Crystal record: VB4 (Immm)

This crystal was modelled from MnB4 (Immm) by replacing Mn by V.

Method
VASP relaxed the cell in PBEsol, with PBE PAW potentials (B, V_sv), a 520 eV cutoff, Gaussian smearing of 0.1 eV. A copy was also relaxed with the machine-learned potential PET-OMat-S.

Computing times, on virtual CPUs of a shared Intel Xeon server
Method | k-points | One run
PBEsol (VASP) | 15×15×15 | not given
r2SCAN (Quantum ESPRESSO) | 15×15×15 | 3.3 min on 8 CPUs
TM (VASP) | 15×15×15 | not given
RPA@PBEsol (VASP) | n/a | not given
PET-OMat-S | n/a | under 1 s on 1 CPU
PBEsol+DMFT (w2dynamics) | 16×16×16 | not given
One run is the wall time to compute the 5-atom cell from scratch, at fixed geometry with those k-points, plus any analysis of its bands, orbitals and charges, which differs between methods. The RPA's time for a cell covers about twenty starts of its program, on the primitive cell and several k-meshes, which count as one run. DMFT's k-points and times are for primitive cells, which can have fewer atoms, and one run covers its bands and all the iterations of its loop.

The density of states is a broadened average over interpolated bands, and can be 20% or more from the value at the Fermi level itself.

Structure
The crystal is orthorhombic (Immm). Its primitive cell in extended XYZ format, in Å:
5
Lattice="-1.4382 2.4135 2.7823 1.4382 -2.4135 2.7823 1.4382 2.4135 -2.7823" pbc="T T T"
B 0 0.942 1.897
B 1.438 1.472 0.885
B 1.438 1.472 -0.885
B 0 0.942 3.668
V 0 0 0

Properties
Method | Formation energy (eV/atom) | Volume per atom (Å³) | Bulk modulus (GPa) | Density of states at E_F (states/eV per atom)
PBEsol | −0.340 | 7.73 | n/a | 0.31
PET-OMat-S | −0.297 | 7.89 | 250 | n/a

It has no band gap in PBEsol, and the states at the Fermi level are mainly V d and B p. Dynamical mean-field theory (PBEsol+DMFT in w2dynamics; U = 4.9 eV and J = 0.64 eV on V d) describes the paramagnet at 600 K. Such results depend on U and J. The paramagnet is a Fermi liquid. It has a mass enhancement of 1.2 and no large unscreened d moment.

Stability
At 0 K, PET-OMat-S finds it unstable, with imaginary vibration in a supercell of 40 atoms (down to 76i cm⁻¹). The RPA's numerical error is about 5 meV per atom in a crystal with a clear gap and 15 in one without (40 in a magnetic metal), or at times three times that, so it doesn't resolve smaller differences. In RPA@PBEsol (VASP), at the PBEsol geometry and so with some strain energy, this crystal's formation energy from the elements is −0.272 eV/atom.